Computed properties of PtNiSe2 (R3m)

This crystal was built from PtNiTe2 (R3m; itself made from PtTe by substitution) by replacing Te by Se.

GPAW relaxed the cell in PBE+D3(BJ), with GPAW's PBE PAW data sets, plane waves to 600 eV, Gaussian smearing of 0.1 eV, D3(BJ) dispersion. A copy was also relaxed with LDA (VASP).

Computing times, on virtual CPUs of a shared server
Method | k-points | One run
PBE+D3(BJ) (GPAW) | 10×10×10 | 4.6 min on 4 CPUs
LDA (VASP) | 10×10×10 | not given
r2SCAN+rVV10 (VASP) | 10×10×10 | not given
One run is the wall time to compute the 4-atom cell from scratch, at fixed geometry with those k-points, plus any analysis of its bands, orbitals and charges, which differs between methods.

The density of states is a broadened average over interpolated bands, and can be 20% or more from the value at the Fermi level itself. The properties listed below are for a state with no moment on Ni. The Fermi velocity is from interpolated bands, which at times puts it 10 to 20% too low.

The crystal is trigonal (R3m). Its primitive cell in extended XYZ format, in Å:
4
Lattice="1.8206 3.1533 0 -1.8206 3.1533 0 0 -2.1022 6.152" pbc="T T T"
Ni 0 2.102 5.33
Se 0 4.204 4.393
Se 0 0 1.915
Pt 0 2.102 0.665

Property | Method and value
Formation energy (eV/atom) | PBE+D3(BJ) gives −0.205, LDA gives −0.249
Volume per atom (Å³) | PBE+D3(BJ) gives 17.66, LDA gives 17.23
Density of states at E_F (states/eV per atom) | PBE+D3(BJ) gives 0.57, LDA gives 0.55
Mean Fermi velocity (10⁵ m/s) | PBE+D3(BJ) gives 5.7, LDA gives 5.8

It has no band gap in PBE+D3(BJ), and the states at the Fermi level are mainly Se p, Ni d and Pt d.